Relaxed structures from a DFT study of N on O's site in HfZrO4 (Cmmm)

They can include metastable forms and reference structures, such as a clean host or a free molecule. Learned potentials proposed many of the starting structures, and made any amorphous part.

A periodic cell (Hf24NO95Zr24, charge -1), relaxed in r2SCAN:
144
Lattice="-13.71 0 0 -6.855 -6.8707 9.7154 -6.855 6.8707 9.7154" pbc="T T T"
Hf -13.653 0.001 0
N -11.619 0 0
O -8.914 0 0
Hf -6.859 0 0
O -4.775 0.001 0
O -2.097 0 0
Zr -10.333 0 1.569
Zr -3.418 0 1.61
O -15.797 0 3.245
Hf -13.712 0.001 3.234
Hf -6.871 0 3.239
O -4.777 0.001 3.237
O -11.642 0.001 3.253
O -8.922 0 3.271
Zr -10.273 0 4.832
Zr -3.437 0 4.849
Zr -13.706 -3.435 4.856
Zr -6.851 -3.435 4.859
O -10.287 -2.117 4.859
O -3.43 -2.111 4.852
O -13.716 -1.323 4.86
O -6.845 -1.325 4.863
O -13.716 1.324 4.861
O -6.845 1.326 4.863
O -10.287 2.118 4.859
O -3.43 2.111 4.852
Zr -13.706 3.436 4.857
Zr -6.851 3.436 4.859
Hf -17.135 -3.431 6.48
O -15.053 -3.427 6.472
O -12.364 -3.433 6.479
Hf -10.283 -3.434 6.477
O -8.202 -3.426 6.475
O -5.509 -3.438 6.481
O -15.794 0 6.477
Hf -13.71 0 6.476
O -11.63 0 6.478
O -8.938 0 6.481
Hf -6.858 0 6.479
O -4.775 0.001 6.482
Hf -17.135 3.432 6.48
O -15.053 3.428 6.472
O -12.364 3.433 6.479
Hf -10.283 3.435 6.477
O -8.202 3.427 6.475
O -5.509 3.439 6.481
O -13.708 -5.544 8.096
O -6.894 -5.54 8.083
O -10.283 -4.754 8.097
O -17.11 -4.742 8.078
Zr -13.716 -3.437 8.097
Zr -6.86 -3.441 8.097
O -17.141 -2.111 8.102
O -10.286 -2.111 8.098
O -13.711 -1.323 8.097
O -6.855 -1.323 8.097
Zr -17.137 0 8.099
Zr -10.286 0 8.092
O -13.711 1.324 8.097
O -6.856 1.323 8.098
O -17.141 2.112 8.102
O -10.285 2.112 8.098
Zr -13.716 3.438 8.097
Zr -6.859 3.442 8.097
O -17.11 4.742 8.078
O -10.283 4.755 8.097
O -13.707 5.545 8.096
O -6.893 5.54 8.083
Hf -17.142 -3.46 9.716
O -19.221 -3.45 9.716
O -15.057 -3.434 9.716
O -12.366 -3.432 9.716
Hf -10.285 -3.438 9.716
O -8.205 -3.425 9.716
O -18.487 0 9.716
O -15.789 0 9.716
Hf -13.712 0 9.716
O -11.632 0.001 9.716
O -8.939 0 9.716
Hf -6.858 0.001 9.716
O -19.221 3.45 9.716
O -15.057 3.435 9.716
O -12.366 3.432 9.716
Hf -10.285 3.438 9.716
O -8.205 3.426 9.716
Hf -17.142 3.46 9.716
O -20.603 -5.539 11.348
O -13.708 -5.544 11.336
O -10.283 -4.754 11.335
Zr -20.57 -3.441 11.334
Zr -13.716 -3.437 11.335
O -17.141 -2.111 11.329
O -10.285 -2.112 11.334
O -20.565 -1.323 11.334
O -13.711 -1.323 11.334
Zr -17.137 0 11.332
Zr -10.286 0 11.339
O -20.566 1.323 11.334
O -13.711 1.324 11.334
O -17.141 2.111 11.33
O -10.285 2.112 11.334
Zr -20.569 3.442 11.334
Zr -13.716 3.438 11.335
O -10.283 4.755 11.335
O -20.603 5.54 11.348
O -13.707 5.545 11.336
O -17.11 -4.742 11.354
O -17.11 4.743 11.354
O -18.485 0.001 12.95
O -19.219 3.439 12.95
O -21.912 -3.426 12.957
O -19.219 -3.438 12.95
Hf -17.135 -3.431 12.951
O -15.053 -3.427 12.959
O -12.364 -3.433 12.952
Hf -10.283 -3.434 12.955
O -22.647 0 12.951
Hf -20.567 0 12.952
O -15.794 0 12.954
Hf -13.71 0 12.956
O -11.63 0.001 12.954
O -21.912 3.427 12.957
Hf -17.135 3.432 12.951
O -15.053 3.428 12.959
O -12.364 3.433 12.952
Hf -10.283 3.435 12.955
O -17.14 -2.111 14.58
O -10.287 -2.117 14.572
O -20.555 -1.325 14.569
O -13.716 -1.323 14.571
Zr -23.982 0 14.6
Zr -17.147 0 14.582
O -20.555 1.326 14.569
O -13.716 1.324 14.571
O -17.14 2.112 14.58
O -10.287 2.118 14.572
O -22.631 0 16.161
Hf -20.58 0 16.193
O -18.487 0.001 16.194
O -15.797 0 16.186
Hf -13.712 0 16.197
O -11.643 0.001 16.178
Zr -17.127 0 17.821
Zr -24.042 0 17.863

A periodic cell (Hf24NO95Zr24, charge +1, atomic moments summing to 1.4 μB), relaxed in r2SCAN:
144
Lattice="-13.71 0 0 -6.855 -6.8707 9.7154 -6.855 6.8707 9.7154" pbc="T T T"
O -8.902 0 0.002
Hf -6.823 0 0
O -4.784 0 0
O -2.175 0 0.001
Hf -0.183 0 0.002
Zr -3.464 0 1.645
Zr -10.104 0 1.704
O -15.774 0 3.227
Hf -13.676 0 3.234
O -11.587 0.001 3.21
O -8.893 -0.001 3.297
Hf -6.801 0 3.259
O -4.757 0 3.269
Zr -13.706 -3.434 4.857
Zr -6.851 -3.437 4.859
O -17.125 -2.114 4.864
O -10.283 -2.108 4.86
O -13.69 -1.318 4.854
O -6.836 -1.326 4.867
Zr -17.092 0 4.873
Zr -10.315 0 4.9
O -13.69 1.318 4.854
O -6.836 1.326 4.867
O -17.125 2.114 4.864
O -10.282 2.108 4.859
Zr -13.705 3.434 4.857
Zr -6.85 3.437 4.859
Hf -17.136 -3.436 6.471
O -15.053 -3.443 6.477
O -12.358 -3.437 6.475
Hf -10.277 -3.435 6.479
O -8.195 -3.441 6.48
O -5.503 -3.446 6.482
O -15.776 0 6.489
Hf -13.705 0 6.482
O -11.624 0 6.498
O -8.93 0 6.477
Hf -6.842 0 6.479
O -4.756 0 6.475
Hf -17.136 3.436 6.472
O -15.053 3.443 6.477
O -12.358 3.437 6.476
Hf -10.277 3.435 6.479
O -8.195 3.441 6.48
O -5.503 3.445 6.482
O -13.71 -5.555 8.085
O -6.856 -5.554 8.115
O -17.133 -4.783 8.109
O -10.288 -4.762 8.093
Zr -13.703 -3.434 8.095
Zr -6.849 -3.428 8.098
O -17.131 -2.119 8.095
O -10.274 -2.114 8.098
O -13.703 -1.324 8.097
O -6.845 -1.323 8.099
Zr -17.134 0 8.101
Zr -10.262 0 8.111
O -13.703 1.324 8.097
O -6.845 1.323 8.099
O -17.13 2.119 8.095
O -10.273 2.114 8.098
Zr -13.703 3.434 8.095
Zr -6.849 3.428 8.098
O -17.133 4.783 8.109
O -10.288 4.762 8.093
O -13.709 5.555 8.085
O -6.856 5.554 8.115
O -19.211 -3.437 9.716
Hf -17.131 -3.428 9.715
O -15.05 -3.444 9.716
O -12.361 -3.444 9.716
Hf -10.281 -3.437 9.716
O -8.198 -3.447 9.716
Hf -20.551 0 9.716
O -18.474 0 9.716
O -15.784 0 9.716
Hf -13.702 0 9.716
O -11.618 0 9.716
O -8.92 0 9.716
O -19.211 3.437 9.716
Hf -17.131 3.428 9.715
O -15.05 3.445 9.716
O -12.361 3.444 9.716
Hf -10.281 3.437 9.716
O -8.198 3.447 9.716
O -20.567 -5.554 11.319
O -13.708 -5.554 11.347
O -17.135 -4.783 11.322
O -10.288 -4.762 11.338
Zr -20.559 -3.429 11.334
Zr -13.703 -3.434 11.336
O -17.13 -2.119 11.336
O -10.274 -2.114 11.334
O -20.555 -1.323 11.333
O -13.703 -1.324 11.335
Zr -17.134 0 11.33
Zr -10.261 0 11.321
O -20.555 1.323 11.333
O -13.703 1.324 11.335
O -17.129 2.12 11.336
O -10.273 2.114 11.333
Zr -20.559 3.428 11.333
Zr -13.703 3.434 11.336
O -17.136 4.783 11.322
O -10.288 4.762 11.338
O -20.566 5.554 11.318
O -13.708 5.554 11.346
O -19.213 -3.446 12.95
O -15.775 0 12.942
Hf -13.704 0 12.95
O -11.624 0 12.933
O -19.213 3.446 12.95
O -21.905 -3.44 12.952
Hf -17.136 -3.436 12.96
O -15.053 -3.443 12.954
O -12.359 -3.437 12.956
Hf -10.277 -3.435 12.952
O -22.639 0 12.955
Hf -20.551 0 12.952
O -18.465 0 12.956
O -21.905 3.44 12.952
Hf -17.136 3.436 12.96
O -15.053 3.444 12.954
O -12.359 3.437 12.956
Hf -10.277 3.435 12.952
Zr -10.315 0 14.532
O -17.125 -2.114 14.567
O -10.283 -2.109 14.572
O -20.544 -1.326 14.564
O -13.688 -1.318 14.578
Zr -17.091 0 14.558
O -20.544 1.326 14.564
O -13.689 1.318 14.578
O -17.124 2.115 14.567
O -10.283 2.109 14.572
O -22.6 0.001 16.129
Hf -20.51 0 16.172
O -18.465 0 16.162
O -15.773 0 16.205
Hf -13.673 0 16.199
O -11.584 0 16.223
Zr -23.806 0 17.728
Zr -17.173 0 17.786
N -25.414 0 19.423

A periodic cell (Hf24NO95Zr24, charge +3, atomic moments summing to 1.5 μB), relaxed in r2SCAN:
144
Lattice="-13.71 0 0 -6.855 -6.8707 9.7154 -6.855 6.8707 9.7154" pbc="T T T"
O -4.781 0.015 0.029
Zr -3.415 -0.016 1.657
Zr -9.893 0.319 1.791
O -11.497 0.004 3.136
O -15.736 0.002 3.231
Hf -13.635 -0.001 3.223
O -4.73 0.002 3.245
Hf -6.755 -0.016 3.279
O -8.854 -0.063 3.394
O -13.642 -1.31 4.847
O -13.645 1.313 4.843
O -10.308 2.109 4.833
O -3.424 2.102 4.834
Zr -13.717 -3.425 4.862
Zr -6.86 -3.433 4.867
O -17.134 -2.128 4.866
O -10.321 -2.147 4.871
O -6.813 -1.334 4.873
Zr -17.08 -0.012 4.872
Zr -10.359 -0.02 4.919
O -6.827 1.319 4.867
Zr -13.711 3.433 4.857
Zr -6.856 3.428 4.855
Hf -17.153 3.457 6.39
Hf -17.147 -3.474 6.451
O -5.513 -3.458 6.474
O -15.063 -3.448 6.473
O -12.365 -3.435 6.488
O -8.206 -3.441 6.497
O -15.772 -0.007 6.479
Hf -13.708 0.008 6.485
O -11.628 -0.004 6.526
O -8.945 -0.02 6.472
Hf -6.851 -0.005 6.483
O -4.755 -0.003 6.464
O -15.068 3.437 6.458
O -12.377 3.436 6.493
Hf -10.296 3.388 6.505
O -8.218 3.427 6.466
O -5.518 3.441 6.476
Hf -10.287 -3.395 6.575
O -17.136 2.088 8.01
O -17.128 4.752 8.047
O -13.73 -5.554 8.093
O -17.163 -4.792 8.147
O -10.295 -4.768 8.116
Zr -13.712 -3.428 8.1
Zr -6.845 -3.44 8.105
O -17.14 -2.116 8.057
O -10.287 -2.108 8.146
O -13.714 -1.317 8.1
O -6.833 -1.333 8.103
Zr -17.142 -0.039 8.078
Zr -10.252 0.009 8.126
O -13.728 1.335 8.1
O -6.869 1.31 8.092
O -10.284 2.107 8.116
Zr -13.734 3.443 8.091
Zr -6.887 3.413 8.084
O -10.304 4.754 8.097
O -6.822 5.542 8.121
O -13.735 5.566 8.09
O -6.761 -5.58 8.153
Hf -17.17 3.295 9.543
O -12.38 -3.476 9.736
Hf -10.291 -3.453 9.748
O -8.2 -3.468 9.716
O -19.206 -3.405 9.722
O -15.075 -3.41 9.706
Hf -17.143 -3.333 9.687
Hf -20.553 -0.007 9.717
O -15.803 0.045 9.71
Hf -13.707 0.008 9.716
O -11.628 0.008 9.719
O -8.918 -0.002 9.723
O -18.467 0.05 9.709
O -19.236 3.354 9.69
O -12.398 3.447 9.718
Hf -10.31 3.439 9.728
O -8.22 3.45 9.715
O -15.12 3.501 9.731
Hf -7.029 6.843 9.72
O -15.809 6.866 9.716
Hf -13.677 6.869 9.712
O -8.974 6.856 9.707
N -18.389 6.187 9.999
O -17.787 5.285 10.656
O -20.475 -5.573 11.287
O -10.272 -4.782 11.336
O -17.122 -4.658 11.337
Zr -20.567 -3.431 11.333
Zr -13.737 -3.419 11.338
O -10.283 -2.117 11.334
O -17.142 -2.043 11.339
O -20.542 -1.326 11.336
O -13.735 -1.317 11.338
Zr -10.269 0.001 11.313
Zr -17.139 0.056 11.328
O -20.563 1.313 11.339
O -13.736 1.333 11.338
O -10.288 2.113 11.335
O -17.139 2.259 11.333
Zr -20.593 3.404 11.328
Zr -13.735 3.438 11.336
O -10.292 4.76 11.342
O -20.594 5.533 11.331
O -13.726 5.559 11.346
O -13.9 -5.571 11.363
O -21.907 -3.459 12.947
O -12.376 -3.469 12.934
Hf -10.285 -3.452 12.927
O -19.214 -3.419 12.949
O -11.638 0.008 12.921
Hf -10.295 3.431 12.948
O -19.194 3.47 12.933
O -15.121 3.499 12.95
O -15.08 -3.408 12.968
Hf -17.155 -3.333 12.999
O -22.644 0.001 12.953
Hf -20.558 -0.005 12.955
Hf -13.713 0.004 12.953
O -18.455 0.058 12.972
O -15.795 0.055 12.957
O -21.912 3.427 12.959
O -12.389 3.435 12.952
Hf -17.163 3.25 13.155
O -10.301 -2.107 14.53
Zr -10.327 0.001 14.5
O -17.145 -2.107 14.618
O -20.54 -1.322 14.571
O -13.696 -1.315 14.579
Zr -17.089 -0.054 14.586
O -20.538 1.333 14.566
O -13.707 1.321 14.584
O -10.3 2.098 14.562
O -17.133 2.07 14.678
O -22.612 0.004 16.12
Hf -20.508 0.011 16.17
O -18.468 -0.004 16.182
O -15.771 -0.003 16.233
Hf -13.675 -0.004 16.201
O -11.582 -0.007 16.214
Zr -23.811 -0.007 17.671
Zr -17.185 -0.013 17.795

A periodic cell (Hf24NO95Zr24, atomic moments summing to 0.7 μB), relaxed in r2SCAN:
144
Lattice="-13.71 0 0 -6.855 -6.8707 9.7154 -6.855 6.8707 9.7154" pbc="T T T"
N -11.634 0.001 0.001
O -8.89 0 0
Hf -6.829 0 0
O -4.766 0 0
O -2.121 0 0
Hf -0.057 0 0
Zr -10.211 0 1.636
Zr -3.43 0 1.629
O -15.782 0 3.24
Hf -13.685 0 3.233
O -11.61 0 3.245
Hf -6.834 0 3.248
O -8.903 0 3.289
O -4.76 0 3.252
Zr -13.706 -3.435 4.857
Zr -6.851 -3.436 4.858
O -17.131 -2.114 4.861
O -10.28 -2.114 4.859
O -13.703 -1.322 4.858
O -6.835 -1.325 4.865
Zr -17.116 0 4.862
Zr -10.281 0 4.869
O -13.703 1.322 4.858
O -6.835 1.326 4.865
O -17.131 2.115 4.861
O -10.279 2.114 4.859
Zr -13.706 3.435 4.857
Zr -6.851 3.436 4.858
Hf -17.136 -3.437 6.475
O -15.054 -3.44 6.478
O -12.359 -3.434 6.476
Hf -10.278 -3.435 6.478
O -8.197 -3.431 6.476
O -5.504 -3.442 6.479
O -15.781 0 6.484
Hf -13.702 0 6.478
O -11.622 0 6.486
O -8.927 0 6.484
Hf -6.845 0 6.479
O -4.761 0 6.479
Hf -17.135 3.437 6.475
O -15.054 3.441 6.478
O -12.359 3.434 6.477
Hf -10.278 3.436 6.478
O -8.197 3.432 6.476
O -5.504 3.442 6.479
O -13.697 -5.549 8.09
O -6.878 -5.544 8.097
O -17.133 -4.765 8.103
O -10.281 -4.758 8.095
Zr -13.705 -3.436 8.096
Zr -6.852 -3.435 8.096
O -17.131 -2.115 8.095
O -10.278 -2.113 8.097
O -13.703 -1.324 8.097
O -6.846 -1.323 8.098
Zr -17.131 0 8.098
Zr -10.273 0 8.1
O -13.703 1.324 8.097
O -6.846 1.323 8.098
O -17.131 2.114 8.095
O -10.278 2.113 8.097
Zr -13.705 3.437 8.096
Zr -6.852 3.436 8.096
O -17.133 4.764 8.103
O -10.281 4.758 8.095
O -13.696 5.549 8.09
O -6.877 5.544 8.097
O -19.213 -3.439 9.715
Hf -17.132 -3.431 9.715
O -15.051 -3.438 9.715
O -12.36 -3.437 9.716
Hf -10.28 -3.436 9.715
O -8.199 -3.432 9.715
Hf -20.557 0 9.715
O -18.476 0.001 9.715
O -15.784 0 9.715
Hf -13.702 0 9.715
O -11.621 0 9.715
O -8.927 0 9.716
O -19.213 3.438 9.715
Hf -17.132 3.431 9.715
O -15.051 3.438 9.715
O -12.36 3.437 9.716
Hf -10.28 3.436 9.715
O -8.199 3.433 9.715
O -20.588 -5.544 11.334
O -13.697 -5.549 11.341
O -17.133 -4.764 11.328
O -10.28 -4.758 11.336
Zr -20.562 -3.436 11.334
Zr -13.705 -3.436 11.335
O -17.131 -2.114 11.336
O -10.278 -2.113 11.334
O -20.556 -1.323 11.333
O -13.703 -1.324 11.334
Zr -17.131 0 11.333
Zr -10.273 0 11.331
O -20.556 1.323 11.333
O -13.703 1.324 11.334
O -17.131 2.115 11.336
O -10.278 2.113 11.334
Zr -20.562 3.436 11.334
Zr -13.705 3.437 11.335
O -17.134 4.764 11.328
O -10.281 4.758 11.336
O -20.587 5.544 11.334
O -13.696 5.549 11.341
O -22.637 0 12.947
O -15.781 0 12.948
O -11.623 0 12.945
O -21.907 -3.431 12.955
O -19.214 -3.442 12.952
Hf -17.135 -3.437 12.956
O -15.054 -3.44 12.953
O -12.359 -3.434 12.954
Hf -10.278 -3.435 12.953
Hf -20.555 0 12.951
O -18.471 0 12.952
Hf -13.702 0 12.953
O -21.907 3.432 12.955
O -19.214 3.442 12.952
Hf -17.136 3.437 12.956
O -15.054 3.441 12.953
O -12.359 3.434 12.954
Hf -10.278 3.436 12.953
O -23.989 -2.114 14.571
O -17.131 -2.114 14.57
O -20.545 -1.325 14.566
O -13.703 -1.322 14.573
Zr -17.116 0 14.569
Zr -10.281 0 14.562
O -20.545 1.326 14.566
O -13.703 1.322 14.573
O -23.989 2.114 14.571
O -17.13 2.115 14.57
O -22.613 0 16.142
Hf -20.544 0 16.182
O -18.47 0 16.179
O -15.782 0 16.191
Hf -13.686 0 16.197
O -11.61 0 16.186
Zr -23.922 0 17.796
Zr -17.141 0 17.802

A periodic cell (Hf24NO95Zr24, charge +2, atomic moments summing to 0.7 μB), relaxed in r2SCAN:
144
Lattice="-13.71 0 0 -6.855 -6.8707 9.7154 -6.855 6.8707 9.7154" pbc="T T T"
Zr -3.503 -0.014 1.64
Zr -10.115 -0.027 1.791
O -15.787 -0.013 3.217
O -11.604 -0.016 3.241
Hf -6.806 0.036 3.25
Hf -13.699 -0.017 3.293
O -8.908 -0.001 3.316
O -4.776 -0.004 3.267
Zr -6.863 -3.382 4.847
O -17.117 2.089 4.84
Zr -13.717 -3.432 4.865
O -17.137 -2.127 4.872
O -10.289 -2.109 4.861
O -13.702 -1.315 4.884
O -6.846 -1.3 4.857
Zr -17.095 -0.019 4.875
Zr -10.334 -0.002 4.942
O -13.689 1.323 4.871
O -6.859 1.348 4.878
O -10.266 2.108 4.875
Hf -17.147 -3.47 6.474
O -5.522 -3.453 6.476
O -15.065 -3.448 6.482
O -12.368 -3.437 6.481
Hf -10.286 -3.434 6.48
O -8.201 -3.417 6.47
O -15.786 -0.005 6.491
Hf -13.72 0.013 6.506
O -11.634 0.001 6.52
O -8.931 -0.001 6.487
Hf -6.844 -0.008 6.463
O -4.768 -0.008 6.472
Hf -17.106 3.396 6.459
O -15.032 3.412 6.471
Hf -10.264 3.448 6.485
O -5.487 3.441 6.477
O -12.345 3.454 6.481
O -8.162 3.542 6.536
O -13.753 -5.558 8.09
O -6.925 -5.521 8.104
O -17.178 -4.817 8.115
O -10.29 -4.768 8.091
Zr -13.716 -3.434 8.099
Zr -6.864 -3.391 8.098
O -17.145 -2.145 8.095
O -10.266 -2.116 8.104
O -13.716 -1.323 8.105
O -6.856 -1.301 8.108
Zr -17.143 -0.029 8.105
Zr -10.261 0 8.128
O -13.707 1.332 8.106
O -6.83 1.327 8.095
O -17.142 2.086 8.095
O -10.248 2.118 8.097
Zr -6.787 3.331 8.107
Zr -13.691 3.44 8.097
O -17.03 4.713 8.069
O -10.316 4.767 8.098
O -13.746 5.559 8.093
O -6.37 5.664 8.27
N -19.029 6.305 8.929
O -11.692 -6.866 9.719
Hf -17.139 -3.457 9.712
O -15.063 -3.455 9.721
O -12.368 -3.451 9.717
O -8.195 -3.478 9.738
O -19.227 -3.443 9.717
Hf -10.288 -3.442 9.717
Hf -20.548 0.019 9.741
O -18.48 -0.005 9.722
O -15.79 -0.01 9.715
Hf -13.71 0.008 9.711
O -11.623 0.003 9.713
O -8.913 0.009 9.717
O -19.19 3.424 9.727
Hf -17.102 3.406 9.705
O -15.035 3.432 9.722
Hf -10.268 3.443 9.714
O -12.35 3.452 9.718
O -8.169 3.518 9.678
O -9.033 6.823 9.701
O -15.903 6.864 9.718
Hf -7.09 -6.643 9.85
O -13.756 -5.549 11.338
O -17.185 -4.816 11.321
O -10.289 -4.777 11.332
Zr -13.708 -3.43 11.336
O -17.135 -2.137 11.334
O -10.272 -2.118 11.328
O -20.545 -1.283 11.34
O -13.713 -1.323 11.327
Zr -17.131 -0.012 11.334
Zr -10.269 0.001 11.318
O -13.709 1.329 11.334
O -20.557 1.365 11.329
O -17.118 2.109 11.341
O -10.258 2.119 11.326
Zr -13.694 3.441 11.336
Zr -20.557 3.495 11.332
O -17.162 4.775 11.315
O -10.296 4.762 11.338
O -20.564 5.629 11.307
O -13.754 5.572 11.349
O -20.523 -5.487 11.418
Zr -20.551 -3.347 11.355
Hf -10.273 -3.443 12.947
O -22.629 0.004 12.924
O -15.777 -0.01 12.947
Hf -13.704 -0.012 12.915
O -11.63 -0.002 12.919
O -21.902 3.476 12.945
O -15.058 3.463 12.948
O -21.901 -3.42 12.956
O -19.206 -3.416 12.961
Hf -17.135 -3.444 12.959
O -15.053 -3.436 12.96
O -12.365 -3.43 12.96
Hf -20.547 0.048 12.964
O -18.464 0.008 12.966
Hf -17.141 3.423 12.958
Hf -10.275 3.43 12.955
O -19.221 3.466 12.954
O -12.36 3.451 12.959
Zr -10.29 -0.018 14.508
O -13.722 1.355 14.544
Zr -20.551 -3.424 14.576
Zr -13.704 -3.395 14.581
O -17.118 -2.118 14.564
O -10.278 -2.13 14.567
O -20.554 -1.309 14.557
O -13.701 -1.28 14.591
Zr -17.092 -0.01 14.563
O -20.566 1.339 14.577
O -23.977 2.102 14.557
O -17.118 2.108 14.573
O -22.633 -0.034 16.116
O -11.62 0.042 16.114
Hf -13.687 0.144 16.112
Hf -20.548 -0.005 16.176
O -18.486 0.001 16.156
O -15.76 -0.048 16.24
Zr -23.896 -0.057 17.688
Zr -17.224 -0.003 17.789
Hf -20.611 0.002 19.426

A periodic cell (Hf24NO95Zr24, charge +5), relaxed in r2SCAN:
144
Lattice="-13.71 0 0 -6.855 -6.8707 9.7154 -6.855 6.8707 9.7154" pbc="T T T"
Zr -3.498 0.01 1.629
N -11.26 0.823 1.745
O -11.516 0.374 2.92
O -8.817 -0.109 3.24
O -15.799 -0.028 3.215
Hf -13.84 -0.002 3.222
O -4.725 0.021 3.273
Hf -6.718 0.176 3.332
O -10.35 -2.1 4.78
O -13.624 -1.285 4.809
O -13.679 1.327 4.809
Zr -13.763 -3.423 4.871
Zr -6.923 -3.356 4.865
O -17.146 -2.125 4.872
O -6.796 -1.269 4.854
Zr -17.095 -0.005 4.916
Zr -10.137 -0.003 4.906
O -6.843 1.373 4.926
O -17.126 2.109 4.868
O -10.265 2.102 4.878
Hf -17.177 -3.492 6.417
O -5.548 -3.442 6.434
O -11.575 0.029 6.43
Hf -17.167 3.455 6.447
O -15.094 -3.422 6.484
O -12.386 -3.419 6.463
Hf -10.315 -3.383 6.493
O -8.223 -3.376 6.483
O -15.741 -0.032 6.47
O -8.907 -0.028 6.459
Hf -6.793 -0.003 6.524
O -4.731 0 6.494
Hf -13.652 0.056 6.46
O -12.403 3.446 6.521
Hf -10.31 3.411 6.549
O -5.524 3.45 6.487
O -15.078 3.494 6.47
O -8.225 3.484 6.478
O -13.713 -5.503 8.016
O -17.068 2.077 8.049
O -17.173 -4.84 8.132
O -10.28 -4.747 8.072
Zr -13.722 -3.373 8.084
Zr -6.862 -3.415 8.104
O -17.156 -2.153 8.065
O -10.308 -2.098 8.1
O -13.676 -1.287 8.07
O -6.822 -1.316 8.111
Zr -17.083 -0.02 8.101
Zr -10.295 0.001 8.119
O -6.871 1.338 8.093
O -13.759 1.369 8.109
O -10.261 2.111 8.123
Zr -13.773 3.514 8.085
Zr -6.897 3.454 8.082
O -10.297 4.772 8.105
O -13.679 5.612 8.096
O -6.752 5.593 8.149
O -6.783 -5.546 8.155
O -17.194 4.756 8.161
Hf -13.582 -6.684 9.622
Hf -17.151 -3.387 9.598
Hf -7.061 -6.857 9.728
O -11.595 -6.832 9.684
O -19.211 -3.462 9.728
O -15.09 -3.492 9.723
O -12.386 -3.452 9.701
Hf -10.294 -3.436 9.713
O -8.209 -3.426 9.704
O -15.783 -0.076 9.725
Hf -20.558 0.028 9.717
O -18.458 -0.011 9.692
Hf -13.705 0 9.693
O -11.626 0.02 9.706
O -8.927 -0.005 9.702
Hf -17.24 3.249 9.684
O -19.256 3.333 9.688
O -12.383 3.438 9.671
Hf -10.274 3.453 9.727
O -8.214 3.504 9.732
O -15.724 6.784 9.724
O -8.975 6.849 9.722
O -15.147 3.74 9.899
O -20.602 -5.533 11.312
O -13.665 -5.522 11.337
O -10.286 -4.768 11.328
Zr -20.587 -3.39 11.334
Zr -13.712 -3.39 11.335
O -17.143 -2.253 11.335
O -10.301 -2.116 11.329
O -20.536 -1.302 11.327
O -13.691 -1.308 11.329
Zr -17.158 -0.106 11.33
Zr -10.258 -0.005 11.309
O -20.571 1.34 11.33
O -13.745 1.329 11.331
O -17.117 2.001 11.336
O -10.316 2.127 11.334
Zr -13.539 3.334 11.333
Zr -20.565 3.442 11.331
O -17.431 4.589 11.323
O -10.349 4.777 11.337
O -20.463 5.585 11.309
Zr -15.749 5.583 11.33
O -13.686 5.611 11.323
O -17.384 -5.013 11.453
O -15.145 3.738 12.768
O -19.208 -3.462 12.947
Hf -10.292 -3.441 12.942
O -15.777 -0.08 12.933
O -22.639 -0.009 12.94
Hf -20.555 0.022 12.939
O -11.629 0.014 12.925
Hf -10.275 3.447 12.945
O -21.926 3.504 12.93
O -15.086 -3.462 12.951
O -21.918 -3.424 12.957
O -12.382 -3.45 12.963
O -18.451 -0.009 12.974
Hf -13.704 -0.002 12.967
O -19.264 3.344 12.979
Hf -17.248 3.271 12.982
O -12.383 3.438 12.995
Hf -17.143 -3.343 13.101
O -20.526 -1.318 14.546
Zr -10.311 -0.016 14.495
O -10.267 2.095 14.545
Zr -20.575 -3.42 14.565
Zr -13.717 -3.374 14.586
O -17.156 -2.106 14.634
O -10.308 -2.112 14.561
O -13.664 -1.282 14.595
Zr -17.056 0.008 14.558
O -20.578 1.337 14.562
O -13.751 1.365 14.555
O -17.065 2.097 14.613
O -22.593 -0.044 16.14
Hf -20.477 -0.004 16.128
O -18.438 0.014 16.157
O -15.733 -0.011 16.212
O -11.556 0.012 16.22
Hf -13.636 0.054 16.209
Zr -23.772 -0.054 17.678
Zr -17.125 0.014 17.742
